Relaxed structures: MgCu2SnSe4

One point defect at a time was put into MgCu2SnSe4: Mg-on-Cu antisite; Se vacancy; Sn vacancy. The perfect cell has 32 atoms. Its lattice was held, and the atoms relaxed.

A neutral Mg-on-Cu antisite in MgCu2SnSe4 (I-42m), 32-atom cell, relaxed in r2SCAN (VASP):
{"group": "I-4", "cell": {"a": 8.198, "c": 22.852}, "sites": [["Cu", "2b", 0, 0, 0.5], ["Cu", "2c", 0, 0.5, 0.25], ["Cu", "2d", 0, 0.5, 0.75], ["Cu", "4e", 0, 0, 0.2495], ["Cu", "4f", 0, 0.5, 0.0036], ["Mg", "2a", 0, 0, 0], ["Mg", "8g", 0.2462, 0.2477, 0.3719], ["Se", "8g", 0.0005, 0.2496, 0.6951], ["Se", "8g", 0.0023, 0.7498, 0.1945], ["Se", "8g", 0.0052, 0.2618, 0.94], ["Se", "8g", 0.0075, 0.2482, 0.4437], ["Sn", "8g", 0.2429, 0.7495, 0.3739]]}

A neutral Mg-on-Cu antisite in MgCu2SnSe4 (I-42m), 32-atom cell, relaxed in PBEsol (VASP):
{"group": "I-4", "cell": {"a": 8.166, "c": 22.701}, "sites": [["Cu", "2b", 0, 0, 0.5], ["Cu", "2c", 0, 0.5, 0.25], ["Cu", "2d", 0, 0.5, 0.75], ["Cu", "4e", 0, 0, 0.2495], ["Cu", "4f", 0, 0.5, 0.0039], ["Mg", "2a", 0, 0, 0], ["Mg", "8g", 0.2454, 0.2479, 0.3709], ["Se", "8g", 0.0005, 0.7498, 0.1957], ["Se", "8g", 0.002, 0.2495, 0.6964], ["Se", "8g", 0.0072, 0.2643, 0.9405], ["Se", "8g", 0.0091, 0.2479, 0.4447], ["Sn", "8g", 0.2431, 0.7497, 0.3746]]}

A neutral Se vacancy in MgCu2SnSe4 (I-42m), 32-atom cell, relaxed in r2SCAN (VASP):
31
Lattice="5.7966 5.7966 0 -5.7966 5.7966 0 0 -5.7966 11.426" pbc="T T T"
Sn -2.832 2.832 0.031
Mg 0.058 5.739 0.049
Sn -2.833 8.629 0.013
Se -1.388 1.388 1.589
Se -4.304 4.304 1.57
Se 1.522 4.274 1.584
Se -1.394 7.191 1.602
Cu 0.13 2.756 2.881
Cu -2.806 5.713 2.917
Cu 3.041 5.667 2.881
Cu 0.084 8.602 2.917
Se -1.369 4.207 4.174
Se 1.589 7.166 4.174
Se 1.436 1.252 4.254
Se 4.545 4.361 4.254
Mg -3.963 3.963 4.754
Mg 3.002 2.795 5.548
Sn -0.004 5.8 5.665
Sn -0.433 0.433 6.105
Se 1.525 4.271 7.124
Se 1.327 -1.327 7.179
Se 4.378 1.419 7.27
Cu 0.028 -2.868 8.442
Cu 2.868 -0.028 8.442
Cu -3.261 -0.391 8.925
Cu 0.391 3.261 8.925
Se -4.35 1.47 9.83
Se -1.47 4.35 9.83
Se -1.394 -1.499 9.877
Se 1.499 1.394 9.877
Mg 0.033 5.764 11.4

A neutral Se vacancy in MgCu2SnSe4 (I-42m), 32-atom cell, relaxed in PBEsol (VASP):
31
Lattice="5.7743 5.7743 0 -5.7743 5.7743 0 0 -5.7743 11.3505" pbc="T T T"
Sn -2.822 2.822 0.027
Sn -2.819 8.593 0.021
Mg 0.063 5.711 0.061
Se -1.376 1.376 1.598
Se -4.29 4.29 1.583
Se 1.52 4.254 1.617
Se -1.382 7.157 1.631
Cu 0.124 2.743 2.861
Cu -2.776 5.676 2.896
Cu 3.031 5.651 2.861
Cu 0.098 8.55 2.896
Se -1.372 4.16 4.144
Se 1.615 7.146 4.144
Se 1.419 1.228 4.208
Se 4.546 4.355 4.208
Mg -4.009 4.009 4.696
Mg 3.006 2.768 5.491
Sn 0.004 5.77 5.616
Sn -0.455 0.455 6.077
Se 1.533 4.241 7.084
Se 1.304 -1.304 7.152
Se 4.366 1.408 7.242
Cu 0.022 -2.856 8.385
Cu 2.856 -0.022 8.385
Cu -3.263 -0.396 8.882
Cu 0.396 3.263 8.882
Se -4.337 1.476 9.736
Se -1.476 4.337 9.736
Se -1.384 -1.488 9.787
Se 1.488 1.384 9.787
Mg 0.038 5.737 11.307

A neutral Sn vacancy in MgCu2SnSe4 (I-42m), 32-atom cell, spin-polarized, relaxed in r2SCAN (VASP):
{"group": "I-4m2", "cell": {"a": 8.198, "c": 22.852}, "sites": [["Cu", "16j", 0.2353, 0.252, 0.8788], ["Mg", "4e", 0, 0, 0.2484], ["Mg", "4f", 0, 0.5, 0.504], ["Se", "8i", 0, 0.2389, 0.9363], ["Se", "8i", 0, 0.2493, 0.4311], ["Se", "8i", 0, 0.2502, 0.6808], ["Se", "8i", 0, 0.2517, 0.1799], ["Sn", "2b", 0, 0, 0.5], ["Sn", "2c", 0, 0.5, 0.25], ["Sn", "2d", 0, 0.5, 0.75]]}

A neutral Sn vacancy in MgCu2SnSe4 (I-42m), 32-atom cell, spin-polarized, relaxed in PBEsol (VASP) (doubtful):
{"group": "I-4m2", "cell": {"a": 8.166, "c": 22.701}, "sites": [["Cu", "16j", 0.2368, 0.2507, 0.8793], ["Mg", "4e", 0, 0, 0.2498], ["Mg", "4f", 0, 0.5, 0.5073], ["Se", "8i", 0, 0.2279, 0.9369], ["Se", "8i", 0, 0.2502, 0.1787], ["Se", "8i", 0, 0.2516, 0.6781], ["Se", "8i", 0, 0.2522, 0.4309], ["Sn", "2b", 0, 0, 0.5], ["Sn", "2c", 0, 0.5, 0.25], ["Sn", "2d", 0, 0.5, 0.75]]}
